Relaxed structures: TeMoO6

Hydrostatic pressure was applied to TeMoO6. The atoms and the lattice relaxed at each pressure.

TeMoO6 (P4/mbm), unstable to distortion according to a learned potential, relaxed in r2SCAN (VASP):
{"group": "P4/mbm", "cell": {"a": 5.212, "c": 7.558}, "sites": [["Mo", "2b", 0, 0, 0.5], ["O", "4e", 0, 0, 0.25], ["O", "4g", 0.1837, 0.6837, 0], ["O", "4h", 0.1923, 0.3077, 0.5], ["Te", "2a", 0, 0, 0]]}

TeMoO6 (P4/mbm), unstable to distortion according to a learned potential, relaxed in PBEsol (GPAW):
{"group": "P4/mbm", "cell": {"a": 5.215, "c": 7.562}, "sites": [["Mo", "2b", 0, 0, 0.5], ["O", "4e", 0, 0, 0.2508], ["O", "4g", 0.18, 0.68, 0], ["O", "4h", 0.1951, 0.3049, 0.5], ["Te", "2a", 0, 0, 0]]}

TeMoO6 (P4/mbm), at 5 GPa, relaxed in r2SCAN (VASP):
{"group": "P4/mbm", "cell": {"a": 5.144, "c": 7.505}, "sites": [["Mo", "2b", 0, 0, 0.5], ["O", "4e", 0, 0, 0.25], ["O", "4g", 0.1791, 0.6791, 0], ["O", "4h", 0.182, 0.318, 0.5], ["Te", "2a", 0, 0, 0]]}

TeMoO6 (P4/mbm), at 5 GPa, relaxed in PBEsol (GPAW):
{"group": "P4/mbm", "cell": {"a": 5.137, "c": 7.506}, "sites": [["Mo", "2b", 0, 0, 0.5], ["O", "4e", 0, 0, 0.2507], ["O", "4g", 0.1752, 0.6752, 0], ["O", "4h", 0.1822, 0.3178, 0.5], ["Te", "2a", 0, 0, 0]]}

TeMoO6 (P4/mbm), at 10 GPa, relaxed in r2SCAN (VASP):
{"group": "P4/mbm", "cell": {"a": 5.09, "c": 7.459}, "sites": [["Mo", "2b", 0, 0, 0.5], ["O", "4e", 0, 0, 0.2499], ["O", "4g", 0.1758, 0.6758, 0], ["O", "4h", 0.1754, 0.3246, 0.5], ["Te", "2a", 0, 0, 0]]}

TeMoO6 (P4/mbm), at 10 GPa, relaxed in PBEsol (GPAW):
{"group": "P4/mbm", "cell": {"a": 5.078, "c": 7.456}, "sites": [["Mo", "2b", 0, 0, 0.5], ["O", "4e", 0, 0, 0.2507], ["O", "4g", 0.1719, 0.6719, 0], ["O", "4h", 0.1744, 0.3256, 0.5], ["Te", "2a", 0, 0, 0]]}

TeMoO6 (P4/mbm), at 15 GPa, relaxed in r2SCAN (VASP):
{"group": "P4/mbm", "cell": {"a": 5.044, "c": 7.417}, "sites": [["Mo", "2b", 0, 0, 0.5], ["O", "4e", 0, 0, 0.2499], ["O", "4g", 0.1732, 0.6732, 0], ["O", "4h", 0.1705, 0.3295, 0.5], ["Te", "2a", 0, 0, 0]]}

TeMoO6 (P4/mbm), at 15 GPa, relaxed in PBEsol (GPAW):
{"group": "P4/mbm", "cell": {"a": 5.029, "c": 7.411}, "sites": [["Mo", "2b", 0, 0, 0.5], ["O", "4e", 0, 0, 0.2506], ["O", "4g", 0.1694, 0.6694, 0], ["O", "4h", 0.1691, 0.3309, 0.5], ["Te", "2a", 0, 0, 0]]}

TeMoO6 (P4/mbm), at 20 GPa, relaxed in r2SCAN (VASP):
{"group": "P4/mbm", "cell": {"a": 5.005, "c": 7.378}, "sites": [["Mo", "2b", 0, 0, 0.5], ["O", "4e", 0, 0, 0.2499], ["O", "4g", 0.171, 0.671, 0], ["O", "4h", 0.1667, 0.3333, 0.5], ["Te", "2a", 0, 0, 0]]}

TeMoO6 (P4/mbm), at 20 GPa, relaxed in PBEsol (GPAW):
{"group": "P4/mbm", "cell": {"a": 4.988, "c": 7.37}, "sites": [["Mo", "2b", 0, 0, 0.5], ["O", "4e", 0, 0, 0.2506], ["O", "4g", 0.1674, 0.6674, 0], ["O", "4h", 0.1651, 0.3349, 0.5], ["Te", "2a", 0, 0, 0]]}
